Relaxed structures: CdZnO2

One point defect at a time was put into CdZnO2: Zn vacancy; Cu interstitial. The perfect cell has 32 atoms. Its lattice was held, and the atoms relaxed.

A neutral Zn vacancy in CdZnO2 (P-4m2), 32-atom cell, spin-polarized, relaxed in PBE:
{"group": "I-42m", "cell": {"a": 9.654, "c": 9.907}, "sites": [["Cd", "16j", 0.0044, 0.2496, 0.744], ["O", "8i", 0.12, 0.12, 0.8885], ["O", "8i", 0.1518, 0.1518, 0.3743], ["O", "16j", 0.1206, 0.3718, 0.1069], ["Zn", "2a", 0, 0, 0], ["Zn", "4c", 0, 0.5, 0], ["Zn", "8i", 0.2426, 0.2426, 0.0016]]}

A neutral Cu interstitial in CdZnO2 (P-4m2), 32-atom cell, relaxed in PBE:
33
Lattice="6.8265 -0.0001 4.9537 -0.0001 6.8265 4.9537 -6.8264 0.0001 4.9538" pbc="T T T"
Cu 0.703 0.724 2.47
Cd 3.397 0.042 4.917
Cd -0.008 3.349 4.887
Cd -3.498 0.013 5.007
O 6.514 1.626 6.206
O -3.163 1.825 6.224
O 0.044 1.702 6.318
O 3.322 1.703 6.331
O -3.427 5.144 6.339
O -0.055 5.054 6.333
O 3.379 5.166 6.421
Zn 1.68 1.701 7.424
Zn -4.449 2.399 7.424
Zn 1.651 4.954 7.382
Zn -1.742 5.105 7.424
Zn 5.103 5.124 7.424
Zn -1.553 1.742 7.455
Zn 4.933 1.672 7.465
O -1.775 0.021 8.426
O 5.145 3.4 8.426
O 1.681 0.065 8.529
O 1.682 3.343 8.517
O -1.703 3.42 8.508
O -1.793 6.793 8.514
O -5.022 3.684 8.623
O 1.605 6.535 8.641
Cd 3.452 3.566 9.77
Cd 6.743 6.683 9.791
Cd 0.021 3.418 9.93
Cd -3.281 3.473 10.03
Cd -0.165 6.764 10.009
O 0 5.072 11.375
Zn 1.721 5.294 12.346
